Relaxed structures: Ag2CuAlSe4

In Ag2CuAlSe4, one Cu atom in 4 was replaced by Mg, Co or In. All runs used one cell of 32 atoms, in which the atoms and the lattice relaxed.

Ag2CuAlSe4 (I-4), relaxed in PBEsol:
{"group": "I-4", "cell": {"a": 5.76, "c": 11.152}, "sites": [["Ag", "2a", 0, 0, 0], ["Ag", "2c", 0, 0.5, 0.25], ["Al", "2d", 0, 0.5, 0.75], ["Cu", "2b", 0, 0, 0.5], ["Se", "8g", 0.2228, 0.7535, 0.6233]]}

Mg substituting for Cu in Ag2CuAlSe4 (I-4), 1 in 4, relaxed in PBEsol:
{"group": "I-4", "cell": {"a": 8.194, "c": 22.429}, "sites": [["Ag", "4e", 0, 0, 0.2465], ["Ag", "4f", 0, 0.5, 0.006], ["Ag", "8g", 0.2452, 0.7491, 0.1259], ["Al", "8g", 0.2403, 0.2467, 0.6272], ["Cu", "2b", 0, 0, 0.5], ["Cu", "2c", 0, 0.5, 0.25], ["Cu", "2d", 0, 0.5, 0.75], ["Mg", "2a", 0, 0, 0], ["Se", "8g", 0.0052, 0.2613, 0.6912], ["Se", "8g", 0.0107, 0.7698, 0.4368], ["Se", "8g", 0.0159, 0.7468, 0.934], ["Se", "8g", 0.0172, 0.2684, 0.1879]]}

Mg substituting for Cu in Ag2CuAlSe4 (I-4), 1 in 4, relaxed in r2SCAN:
{"group": "I-4", "cell": {"a": 8.306, "c": 22.409}, "sites": [["Ag", "4e", 0, 0, 0.2465], ["Ag", "4f", 0, 0.5, 0.0061], ["Ag", "8g", 0.2456, 0.7488, 0.1261], ["Al", "8g", 0.2408, 0.2478, 0.6269], ["Cu", "2b", 0, 0, 0.5], ["Cu", "2c", 0, 0.5, 0.25], ["Cu", "2d", 0, 0.5, 0.75], ["Mg", "2a", 0, 0, 0], ["Se", "8g", 0.0095, 0.2624, 0.6907], ["Se", "8g", 0.014, 0.7711, 0.4361], ["Se", "8g", 0.0184, 0.75, 0.934], ["Se", "8g", 0.0205, 0.2694, 0.1874]]}

Co substituting for Cu in Ag2CuAlSe4 (I-4), 1 in 4, spin-polarized, relaxed in PBEsol:
{"group": "I-4", "cell": {"a": 8.151, "c": 22.211}, "sites": [["Ag", "4e", 0, 0, 0.2531], ["Ag", "4f", 0, 0.5, 0.0006], ["Ag", "8g", 0.2473, 0.2478, 0.8759], ["Al", "8g", 0.2467, 0.2533, 0.1252], ["Co", "2a", 0, 0, 0], ["Cu", "2b", 0, 0, 0.5], ["Cu", "2c", 0, 0.5, 0.25], ["Cu", "2d", 0, 0.5, 0.75], ["Se", "8g", 0.0111, 0.2627, 0.1892], ["Se", "8g", 0.0112, 0.7655, 0.4387], ["Se", "8g", 0.012, 0.2687, 0.6863], ["Se", "8g", 0.0147, 0.7726, 0.9409]]}

Co substituting for Cu in Ag2CuAlSe4 (I-4), 1 in 4, spin-polarized, relaxed in r2SCAN:
{"group": "I-4", "cell": {"a": 8.284, "c": 22.216}, "sites": [["Ag", "4e", 0, 0, 0.2508], ["Ag", "4f", 0, 0.5, 0.003], ["Ag", "8g", 0.2459, 0.7514, 0.1247], ["Al", "8g", 0.2483, 0.2488, 0.6253], ["Co", "2a", 0, 0, 0], ["Cu", "2b", 0, 0, 0.5], ["Cu", "2c", 0, 0.5, 0.25], ["Cu", "2d", 0, 0.5, 0.75], ["Se", "8g", 0.013, 0.2671, 0.6875], ["Se", "8g", 0.0142, 0.7687, 0.4373], ["Se", "8g", 0.0173, 0.266, 0.1881], ["Se", "8g", 0.0179, 0.7662, 0.9388]]}

In substituting for Cu in Ag2CuAlSe4 (I-4), 1 in 4, relaxed in PBEsol:
{"group": "I-4", "cell": {"a": 8.227, "c": 22.416}, "sites": [["Ag", "4e", 0, 0, 0.2481], ["Ag", "4f", 0, 0.5, 0.0083], ["Ag", "8g", 0.2435, 0.2537, 0.3727], ["Al", "8g", 0.2439, 0.7558, 0.372], ["Cu", "2b", 0, 0, 0.5], ["Cu", "2c", 0, 0.5, 0.25], ["Cu", "2d", 0, 0.5, 0.75], ["In", "2a", 0, 0, 0], ["Se", "8g", 0.0082, 0.2631, 0.6906], ["Se", "8g", 0.0121, 0.7707, 0.4369], ["Se", "8g", 0.0129, 0.7426, 0.9332], ["Se", "8g", 0.0158, 0.267, 0.1888]]}

In substituting for Cu in Ag2CuAlSe4 (I-4), 1 in 4, relaxed in r2SCAN:
{"group": "I-4", "cell": {"a": 8.346, "c": 22.386}, "sites": [["Ag", "4e", 0, 0, 0.2479], ["Ag", "4f", 0, 0.5, 0.0087], ["Ag", "8g", 0.2418, 0.253, 0.372], ["Al", "8g", 0.2444, 0.2454, 0.6276], ["Cu", "2b", 0, 0, 0.5], ["Cu", "2c", 0, 0.5, 0.25], ["Cu", "2d", 0, 0.5, 0.75], ["In", "2a", 0, 0, 0], ["Se", "8g", 0.0127, 0.2642, 0.6902], ["Se", "8g", 0.015, 0.7459, 0.9331], ["Se", "8g", 0.0158, 0.7717, 0.4363], ["Se", "8g", 0.0195, 0.2681, 0.1882]]}
